Crystal record: Ba2Sr2HfTiS8 (Amm2)

Ba2Sr2HfTiS8 was modelled from BaSrZrS4 (I4mm) by replacing Zr by Ti, then replacing 50% of the Ti by Hf in an ordered pattern.

How was it computed?
We optimised the atoms and lattice with plane-wave HSE06 in VASP, keeping the symmetry. For comparison we relaxed it with r2SCAN (VASP).

Computing times, on virtual CPUs of a shared Intel Xeon server
Method | k-points | One run
HSE06 (VASP) | 3×3×3 | 24 min on 16 CPUs
r2SCAN (VASP) | 4×4×4 | 4 min on 8 CPUs
MS-PBEl (VASP) | 4×4×4 | 8.1 min on 4 CPUs
M05 (VASP) | 2×3×3 | 71 min on 16 CPUs
One run is the wall time to compute the 14-atom cell from scratch, at fixed geometry with those k-points, plus any analysis of its bands, orbitals and charges, which differs between methods. Semilocal runs correct the energies, forces and stresses of HSE06 (VASP) for a coarse k-mesh, and a single run's time leaves them out.

A machine-learned potential finds that this structure, once disturbed, distorts and gains at least 6 meV per atom. The formation energy's elemental references include the S8 molecule. The HSE06 k-mesh is coarse, which can put its gap about 0.05 eV off.

Where are the atoms?
The crystal is orthorhombic (Amm2). Its primitive cell in fractional coordinates:
a, b, c = 6.798, 6.8, 8.407 Å; α, β, γ = 113.86°, 90°, 90°
S 0 0.4797 0.9594
S 0.5 0.975 0.95
S 0.5 0.3051 0.6102
S 0 0.8004 0.6008
S 0.7555 0.3987 0.2881
S 0.2445 0.8894 0.2881
S 0.7555 0.8894 0.2881
S 0.2445 0.3987 0.2881
Sr 0 0.2839 0.5678
Sr 0.5 0.7819 0.5638
Hf 0.5 0.1416 0.2832
Ti 0 0.642 0.284
Ba 0 0.9979 0.9958
Ba 0.5 0.5003 0.0005

What does the calculation predict?
Property | Method and value
Band gap (eV) | HSE06 gives 1.05, r2SCAN gives 0.53
Formation energy (eV/atom) | HSE06 gives −1.980, r2SCAN gives −2.113
Volume per atom (Å³) | HSE06 gives 25.39, r2SCAN gives 25.62

In HSE06 the gap is direct in this ordered cell; the valence edge is mainly S p; the conduction edge is mainly Ti d and Hf d. M05 typically makes a semiconductor's gap 0.8 eV too wide. The hybrid M05 in the program VASP disagrees on the band gap, giving 1.93 eV. LDA in the program VASP disagrees on the band gap, giving 0.15 eV.

What is known of its stability?
At 0 K, the machine-learned potential MACE-MPA-0 finds it unstable, with imaginary vibration at the zone centre (down to 55i cm⁻¹).